Relaxed structures: CuHg2GaSe4

In CuHg2GaSe4, one Ga atom in 5 was replaced by Ni, Zn or Sn. All runs used one cell of 40 atoms, in which the atoms and the lattice relaxed.

CuHg2GaSe4 (I-4), relaxed in r2SCAN+rVV10:
{"group": "I-4", "cell": {"a": 5.899, "c": 11.478}, "sites": [["Cu", "2a", 0, 0, 0], ["Ga", "2d", 0, 0.5, 0.75], ["Hg", "2b", 0, 0, 0.5], ["Hg", "2c", 0, 0.5, 0.25], ["Se", "8g", 0.2115, 0.2487, 0.8768]]}

Ni substituting for Ga in CuHg2GaSe4 (I-4), 1 in 5, spin-polarized, relaxed in r2SCAN:
{"group": "I-4", "cell": {"a": 13.229, "c": 11.5}, "sites": [["Cu", "2a", 0, 0, 0], ["Cu", "8g", 0.098, 0.6998, 0.5022], ["Ga", "8g", 0.1005, 0.2003, 0.2491], ["Hg", "2b", 0, 0, 0.5], ["Hg", "2c", 0, 0.5, 0.25], ["Hg", "8g", 0.0986, 0.2026, 0.7446], ["Hg", "8g", 0.1023, 0.6966, 0.9961], ["Ni", "2d", 0, 0.5, 0.75], ["Se", "8g", 0.0314, 0.3617, 0.6271], ["Se", "8g", 0.0422, 0.8337, 0.3772], ["Se", "8g", 0.0567, 0.865, 0.8765], ["Se", "8g", 0.0651, 0.3427, 0.122], ["Se", "8g", 0.2348, 0.7565, 0.6242]]}

Ni substituting for Ga in CuHg2GaSe4 (I-4), 1 in 5, spin-polarized, relaxed in PBEsol (doubtful):
{"group": "I-4", "cell": {"a": 13.106, "c": 11.445}, "sites": [["Cu", "2a", 0, 0, 0], ["Cu", "8g", 0.0973, 0.6992, 0.5034], ["Ga", "8g", 0.1004, 0.2003, 0.2487], ["Hg", "2b", 0, 0, 0.5], ["Hg", "2c", 0, 0.5, 0.25], ["Hg", "8g", 0.0985, 0.203, 0.7431], ["Hg", "8g", 0.1035, 0.6962, 0.9962], ["Ni", "2d", 0, 0.5, 0.75], ["Se", "8g", 0.031, 0.3633, 0.6284], ["Se", "8g", 0.0433, 0.8333, 0.3786], ["Se", "8g", 0.0552, 0.8645, 0.8773], ["Se", "8g", 0.0647, 0.3441, 0.1204], ["Se", "8g", 0.2344, 0.755, 0.6236]]}

Ni substituting for Ga in CuHg2GaSe4 (I-4), 1 in 5, spin-polarized, relaxed in r2SCAN+rVV10:
{"group": "I-4", "cell": {"a": 13.165, "c": 11.415}, "sites": [["Cu", "2a", 0, 0, 0], ["Cu", "8g", 0.0982, 0.6997, 0.5024], ["Ga", "8g", 0.1006, 0.2004, 0.249], ["Hg", "2b", 0, 0, 0.5], ["Hg", "2c", 0, 0.5, 0.25], ["Hg", "8g", 0.0986, 0.2022, 0.7442], ["Hg", "8g", 0.1025, 0.6964, 0.9956], ["Ni", "2d", 0, 0.5, 0.75], ["Se", "8g", 0.0312, 0.3615, 0.6274], ["Se", "8g", 0.0422, 0.8335, 0.3775], ["Se", "8g", 0.0565, 0.865, 0.8767], ["Se", "8g", 0.0649, 0.3429, 0.1215], ["Se", "8g", 0.235, 0.7562, 0.6241]]}

Zn substituting for Ga in CuHg2GaSe4 (I-4), 1 in 5, relaxed in r2SCAN:
{"group": "I-4", "cell": {"a": 13.238, "c": 11.555}, "sites": [["Cu", "2a", 0, 0, 0], ["Cu", "8g", 0.0998, 0.7019, 0.4988], ["Ga", "8g", 0.1011, 0.1996, 0.2491], ["Hg", "2b", 0, 0, 0.5], ["Hg", "2c", 0, 0.5, 0.25], ["Hg", "8g", 0.0975, 0.2033, 0.7462], ["Hg", "8g", 0.1019, 0.6969, 0.9982], ["Se", "8g", 0.0328, 0.3567, 0.6214], ["Se", "8g", 0.0426, 0.8356, 0.3745], ["Se", "8g", 0.0571, 0.8647, 0.878], ["Se", "8g", 0.0658, 0.3426, 0.123], ["Se", "8g", 0.2343, 0.7561, 0.6244], ["Zn", "2d", 0, 0.5, 0.75]]}

Zn substituting for Ga in CuHg2GaSe4 (I-4), 1 in 5, relaxed in PBEsol:
{"group": "I-4", "cell": {"a": 13.131, "c": 11.504}, "sites": [["Cu", "2a", 0, 0, 0], ["Cu", "8g", 0.0995, 0.7017, 0.499], ["Ga", "8g", 0.101, 0.1996, 0.2492], ["Hg", "2b", 0, 0, 0.5], ["Hg", "2c", 0, 0.5, 0.25], ["Hg", "8g", 0.0976, 0.203, 0.7468], ["Hg", "8g", 0.1019, 0.697, 0.9988], ["Se", "8g", 0.0329, 0.3563, 0.6212], ["Se", "8g", 0.0439, 0.8356, 0.3756], ["Se", "8g", 0.056, 0.8645, 0.879], ["Se", "8g", 0.0658, 0.3439, 0.1219], ["Se", "8g", 0.2343, 0.7548, 0.6233], ["Zn", "2d", 0, 0.5, 0.75]]}

Zn substituting for Ga in CuHg2GaSe4 (I-4), 1 in 5, relaxed in r2SCAN+rVV10:
{"group": "I-4", "cell": {"a": 13.172, "c": 11.477}, "sites": [["Cu", "2a", 0, 0, 0], ["Cu", "8g", 0.1, 0.7021, 0.4986], ["Ga", "8g", 0.1011, 0.1996, 0.2491], ["Hg", "2b", 0, 0, 0.5], ["Hg", "2c", 0, 0.5, 0.25], ["Hg", "8g", 0.0974, 0.2034, 0.7464], ["Hg", "8g", 0.1018, 0.6967, 0.9982], ["Se", "8g", 0.0325, 0.3567, 0.6212], ["Se", "8g", 0.0428, 0.8356, 0.3745], ["Se", "8g", 0.0569, 0.8646, 0.8783], ["Se", "8g", 0.0659, 0.3428, 0.1228], ["Se", "8g", 0.2344, 0.7559, 0.6242], ["Zn", "2d", 0, 0.5, 0.75]]}

Sn substituting for Ga in CuHg2GaSe4 (I-4), 1 in 5, relaxed in r2SCAN:
{"group": "I-4", "cell": {"a": 13.333, "c": 11.641}, "sites": [["Cu", "2a", 0, 0, 0], ["Cu", "8g", 0.1003, 0.7018, 0.4964], ["Ga", "8g", 0.1026, 0.1999, 0.2495], ["Hg", "2b", 0, 0, 0.5], ["Hg", "2c", 0, 0.5, 0.25], ["Hg", "8g", 0.0991, 0.1947, 0.7512], ["Hg", "8g", 0.1002, 0.7043, 0.0075], ["Se", "8g", 0.0393, 0.347, 0.6128], ["Se", "8g", 0.0395, 0.8352, 0.3751], ["Se", "8g", 0.0584, 0.8656, 0.8784], ["Se", "8g", 0.0665, 0.3427, 0.1247], ["Se", "8g", 0.2322, 0.7542, 0.6254], ["Sn", "2d", 0, 0.5, 0.75]]}

Sn substituting for Ga in CuHg2GaSe4 (I-4), 1 in 5, relaxed in PBEsol:
{"group": "I-4", "cell": {"a": 13.219, "c": 11.587}, "sites": [["Cu", "2a", 0, 0, 0], ["Cu", "8g", 0.101, 0.7018, 0.496], ["Ga", "8g", 0.1024, 0.1999, 0.2496], ["Hg", "2b", 0, 0, 0.5], ["Hg", "2c", 0, 0.5, 0.25], ["Hg", "8g", 0.0992, 0.1953, 0.7513], ["Hg", "8g", 0.1001, 0.7038, 0.0062], ["Se", "8g", 0.0389, 0.3453, 0.6116], ["Se", "8g", 0.0411, 0.8355, 0.376], ["Se", "8g", 0.0571, 0.8656, 0.8793], ["Se", "8g", 0.0661, 0.3437, 0.1237], ["Se", "8g", 0.2327, 0.7533, 0.6241], ["Sn", "2d", 0, 0.5, 0.75]]}

Sn substituting for Ga in CuHg2GaSe4 (I-4), 1 in 5, relaxed in r2SCAN+rVV10:
{"group": "I-4", "cell": {"a": 13.264, "c": 11.562}, "sites": [["Cu", "2a", 0, 0, 0], ["Cu", "8g", 0.1003, 0.7018, 0.4963], ["Ga", "8g", 0.1027, 0.2, 0.2495], ["Hg", "2b", 0, 0, 0.5], ["Hg", "2c", 0, 0.5, 0.25], ["Hg", "8g", 0.0987, 0.1946, 0.7513], ["Hg", "8g", 0.1002, 0.7044, 0.0081], ["Se", "8g", 0.0396, 0.3467, 0.6124], ["Se", "8g", 0.0397, 0.8352, 0.3752], ["Se", "8g", 0.0584, 0.8656, 0.8788], ["Se", "8g", 0.0666, 0.3429, 0.1246], ["Se", "8g", 0.232, 0.7538, 0.6253], ["Sn", "2d", 0, 0.5, 0.75]]}
